Trigonal LiIrF6 from first principles

This crystal was derived from KIrF6 (R-3) by replacing K by Li.

The geometry is from r2SCAN (VASP, 520 eV cutoff) under symmetry constraints. Single-point runs followed with the hybrid HSE06 (VASP).

Computing times, on virtual CPUs of a shared Intel Xeon server
Method | k-points | One run
r2SCAN (VASP) | 8×8×8 | 4.2 min on 6 CPUs
HSE06 (VASP) | 5×5×5 | 21 min on 16 CPUs
One run is the wall time to compute the 8-atom cell from scratch, at fixed geometry with those k-points, plus any analysis of its bands, orbitals and charges, which differs between methods.

A machine-learned potential finds that this structure, once disturbed, distorts and gains at least 127 meV per atom. Spin-orbit coupling is left out of the properties listed below, though the crystal holds Ir. Bulk LiIrF6 was computed with parallel spins. At its relaxed geometry under PBEsol, one antiparallel start ends about 30 meV per magnetic atom higher, and no other order was tried.

The crystal is trigonal (R-3m). Its primitive cell in JSON:
{"lattice_angstrom": [[3.5491, 2.0491, 2.3353], [-3.5491, 2.0491, 2.3353], [0.0, -4.0982, 2.3353]], "species": ["F", "F", "F", "F", "F", "F", "Li", "Ir"], "fractional": [[0.7848, 0.7848, 0.4109], [0.2152, 0.2152, 0.5891], [0.4109, 0.7848, 0.7848], [0.5891, 0.2152, 0.2152], [0.7848, 0.4109, 0.7848], [0.2152, 0.5891, 0.2152], [0.0, 0.0, 0.0], [0.5, 0.5, 0.5]]}

Property | Method and value
Band gap (eV) | r2SCAN gives 0.22, HSE06 gives 1.73
Formation energy (eV/atom) | r2SCAN gives −1.918
Spin moment per atom (μB) | r2SCAN gives 0.25, HSE06 gives 0.25
Volume per atom (Å³) | r2SCAN gives 12.74

The r2SCAN gap is so narrow that the bands may be crossed or inverted.

A sample of this composition has been made, with a cell that fits R-3 (quoted by Mazej et al., 2007).

At 0 K, the machine-learned potential SevenNet-0 finds it unstable against strain.